Crystal record: KNiF4 (C2/m)

The starting structure is that of RbAlF4 (Pmmn), with Al replaced by Ni, and Rb replaced by K.

Method
VASP relaxed the atoms and the lattice in PBE+U, with PBE PAW potentials (F, K_sv, Ni_pv), a 520 eV cutoff, Gaussian smearing of 0.05 eV, U = 6.2 eV on Ni d and 3×3×4 k-points along the computed cell's own vectors. r2SCAN was run once at that geometry, with no U, from the same starting spins. The spins are collinear and spin–orbit coupling is left out, so no moment has an orbital part. An atom's moment is the part within a sphere round it, so the atoms' moments needn't add up to the cell's. In a test, such moments on V to Ni lay typically 0.2 to 0.4 μB from measured ordered moments. In a test, a search of spin orders like the one below ended with antiparallel spins for three in four known antiferromagnets, and with parallel ones for seven in eight ferromagnets.

Computing times, on virtual CPUs of a shared server
Method | k-points | Work | Runs | Total CPU time
PBE+U (VASP) | 3×3×4 | 1 cell of 24 atoms, relaxed | 20 | 47 h
r2SCAN (VASP) | 3×3×4 | 1 cell of 24 atoms, fixed geometry | 1 | 3.1 h
A total includes any relaxation, mostly from another method's geometry, and further runs for band edges, spin states, other properties or references, whose cells and meshes can differ.

The relaxed crystal lies within 0.1 Å of the higher symmetry P4/nmm. In a test of crystals so near a higher symmetry, about one in twenty had stopped over 1 meV per atom short of its minimum. The PBE+U formation energy is against the pure elements, each relaxed by the same method but with no U on Ni. It includes the fitted corrections of Wang et al. (2021) that the Materials Project uses: −0.462 eV for each F and −2.541 eV for each Ni. In a test on known compounds, such values lay typically 0.05 eV per atom from measured enthalpies, and over 0.18 in one case of ten. It doesn't show whether the crystal is stable against other compounds.

Structure
The crystal is monoclinic, C2/m (No. 12), with a = 10.669 Å, b = 10.670 Å, c = 5.868 Å, β = 90.0°. These and the sites are of the conventional cell, and the computed one has 24 atoms.

Element | Site | Position | Spin moment in PBE+U (μB) | Spin moment in r2SCAN (μB)
F | 8j | 0.2503, 0.3000, 0.2914 | −0.07 | −0.04
F | 4i | 0.5491, 0, 0.2921 | −0.08 | −0.05
F | 4i | 0.0508, 0, 0.7095 | 0.06 | 0.04
F | 8j | 0.1200, 0.1293, 0.0941 | 0.00 | 0.00
F | 8j | 0.3790, 0.1296, 0.0915 | 0.01 | 0.05
K | 4i | 0.2501, 0, 0.4366 | 0.00 | 0.00
K | 4h | 0, 0.2486, 1/2 | 0.00 | 0.00
Ni | 4e | 1/4, 1/4, 0 | 1.10 | 0.92
Ni | 2b | 0, 1/2, 0 | 1.15 | 0.97
Ni | 2a | 0, 0, 0 | −1.04 | −0.86

Results
Property | Method and value
Net spin moment of the 24-atom cell | PBE+U gives 2.00 μB, r2SCAN gives 2.00 μB
Formation energy | PBE+U gives −2.352 eV/atom
Volume | PBE+U gives 13.92 Å³ per atom

In PBE+U the state given has antiparallel spins that don't cancel, and a gap at the computed k-points. Its spins started with sizes of 1 μB on Ni. The crystal was first relaxed from a start with parallel spins, and two other patterns of signs were then tried at that geometry. The lower lay 4 meV per atom of Ni below the first state, so it was relaxed in its turn and is the one given. The first had parallel spins, with a net moment of 4.00 μB for this cell. So small a difference leaves the true order open. The same was done from high starting moments on Ni, which ended 3 meV per atom higher, with up to 2.3 μB on Ni. The relaxation kept the symmetry of the atoms and their starting spins. Any distortions of under 0.02 Å were then averaged out. The crystal started in the space group Pmmn and ended in C2/m. That change may belong to this one state at 0 K, and need not be seen in a sample.